Relaxed structures: GeSb2Se4

The amount of I in GeSb2Se4 was varied, by putting it in place of one Se atom (next to 6 Sb) in cells of 28 and 7 atoms. In each cell the atoms and the lattice relaxed.

I substituting for Se (next to 6 Sb) in GeSb2Se4 (R3m), 6.25% I, relaxed in rev-vdW-DF2 (VASP):
{"group": "R3m", "cell": {"a": 8.095, "c": 39.395}, "sites": [["Ge", "3a", 0, 0, 0.5691], ["Ge", "9b", 0.0043, 0.5022, 0.5674], ["I", "3a", 0, 0, 0.7127], ["Sb", "3a", 0, 0, 0.0007], ["Sb", "3a", 0, 0, 0.4273], ["Sb", "9b", 0.0133, 0.5067, 0.9934], ["Sb", "9b", 0.1742, 0.3485, 0.7658], ["Se", "3a", 0, 0, 0.1406], ["Se", "3a", 0, 0, 0.2854], ["Se", "3a", 0, 0, 0.8676], ["Se", "9b", 0.0001, 0.5001, 0.7116], ["Se", "9b", 0.0052, 0.5026, 0.1352], ["Se", "9b", 0.167, 0.334, 0.2027], ["Se", "9b", 0.1686, 0.3372, 0.6228]]}

I substituting for Se (next to 6 Sb) in GeSb2Se4 (R3m), 25% I, relaxed in rev-vdW-DF2 (VASP):
7
Lattice="1.9545 3.3853 0 1.9545 -3.3853 0 -1.9545 -1.1284 -14.5244" pbc="T T T"
I 0 0 -12.359
Sb 0 -2.257 -9.947
Se 1.955 -1.128 -8.312
Se 0 0 -5.73
Ge 1.955 1.128 -4.371
Se 1.955 -1.128 -2.291
Sb 0 0 -0.563
